PdPtAu7 (P-31m)

This crystal was modelled from Pd2Au7 (P-31m) by replacing 50% of the Pd by Cu in an ordered pattern, then rearranging the Cu and Pd atoms into a pattern of space group P-31m, then replacing Cu by Pt.

Structure relaxed by r2SCAN in the program VASP. Also run on that structure: MS1 (VASP). Relaxed separately: PBEsol (Quantum ESPRESSO) and the machine-learned potential PET-OMat-S.

Computing times, on virtual CPUs of a shared Intel Xeon server
Method | k-points | One run
r2SCAN (VASP) | 7×7×2 | not given
r2SCAN (GPAW) | 7×7×2 | 5.3 min on 8 CPUs
PBEsol (Quantum ESPRESSO) | 7×7×2 | not given
MS1 (VASP) | 7×7×2 | not given
MS2 (VASP) | 7×7×2 | not given
PET-OMat-S | n/a | under 1 s on 1 CPU
One run is the wall time to compute the 18-atom cell from scratch, at fixed geometry with those k-points, plus any analysis of its bands, orbitals and charges, which differs between methods.

MS1 is a meta-GGA “made simple”, with one fitted parameter. The density of states is a broadened average over interpolated bands, and can be 20% or more from the value at the Fermi level itself.

The crystal is trigonal (P-31m). Its primitive cell in extended XYZ format, in Å:
18
Lattice="5.0062 0 0 -2.5031 4.3355 0 0 0 14.063" pbc="T T T"
Pt 0 2.89 0
Pt 2.503 1.445 0
Pd 0 2.89 7.031
Pd 2.503 1.445 7.031
Au 0 0 0
Au 0 0 7.031
Au 1.682 0 2.334
Au 1.677 0 9.343
Au 3.329 0 4.72
Au 3.325 0 11.729
Au -0.841 1.456 2.334
Au -0.839 1.453 9.343
Au -1.664 2.883 4.72
Au -1.662 2.879 11.729
Au 1.662 2.879 2.334
Au 1.664 2.883 9.343
Au 0.839 1.453 4.72
Au 0.841 1.456 11.729

Formation energy (eV/atom): r2SCAN gives −0.023, PBEsol gives −0.018, PET-OMat-S gives −0.032
Volume per atom (Å³): r2SCAN gives 16.96, PBEsol gives 16.41, PET-OMat-S gives 17.31
Bulk modulus (GPa): PET-OMat-S gives 150
Density of states within 0.4 eV of E_F (states/eV per atom): r2SCAN gives 0.37, PBEsol gives 0.40, MS1 gives 0.42

It has no band gap in r2SCAN.

At 0 K, PET-OMat-S finds no imaginary vibration in a supercell of 72 atoms.